Relaxed structures: BaCoO3

The amount of Sr in BaCoO3 was varied, by putting it in place of one Ba atom in cells of 30 and 20 atoms. In each cell the atoms and the lattice relaxed.

Sr substituting for Ba in BaCoO3 (P63/mmc), 16.7% Sr, spin-polarized, relaxed in r2SCAN (VASP):
{"group": "R32", "cell": {"a": 9.729, "c": 14.105}, "sites": [["Ba", "6c", 0, 0, 0.3339], ["Ba", "9e", 0, 0.3327, 0.5], ["Co", "18f", 0.0009, 0.6708, 0.9151], ["O", "9d", 0, 0.5235, 0], ["O", "9e", 0, 0.8156, 0.5], ["O", "18f", 0.0026, 0.8198, 0.8326], ["O", "18f", 0.0067, 0.5193, 0.6675], ["Sr", "3a", 0, 0, 0]]}

Sr substituting for Ba in BaCoO3 (P63/mmc), 16.7% Sr, spin-polarized, relaxed in PBEsol (VASP):
{"group": "R32", "cell": {"a": 9.613, "c": 14.084}, "sites": [["Ba", "6c", 0, 0, 0.1672], ["Ba", "9d", 0, 0.3328, 0], ["Co", "18f", 0.001, 0.6704, 0.4166], ["O", "9d", 0, 0.8151, 0], ["O", "9e", 0, 0.5199, 0.5], ["O", "18f", 0.002, 0.8197, 0.3324], ["O", "18f", 0.0068, 0.5177, 0.1673], ["Sr", "3b", 0, 0, 0.5]]}

Sr substituting for Ba in BaCoO3 (P63/mmc), 25% Sr, spin-polarized, relaxed in r2SCAN (VASP):
{"group": "P-6m2", "cell": {"a": 5.599, "c": 9.393}, "sites": [["Ba", "1b", 0, 0, 0.5], ["Ba", "2h", "1/3", "2/3", 0.2461], ["Co", "2i", "2/3", "1/3", 0.1267], ["Co", "2i", "2/3", "1/3", 0.3721], ["O", "3j", 0.5172, 0.0344, 0], ["O", "3k", 0.5189, 0.0377, 0.5], ["O", "6n", 0.3638, 0.1819, 0.2482], ["Sr", "1a", 0, 0, 0]]}

Sr substituting for Ba in BaCoO3 (P63/mmc), 25% Sr, spin-polarized, relaxed in PBEsol (VASP):
{"group": "P-6m2", "cell": {"a": 5.536, "c": 9.379}, "sites": [["Ba", "1b", 0, 0, 0.5], ["Ba", "2h", "1/3", "2/3", 0.246], ["Co", "2i", "2/3", "1/3", 0.1248], ["Co", "2i", "2/3", "1/3", 0.3742], ["O", "3j", 0.5151, 0.0302, 0], ["O", "3k", 0.5166, 0.0331, 0.5], ["O", "6n", 0.3638, 0.1819, 0.2485], ["Sr", "1a", 0, 0, 0]]}
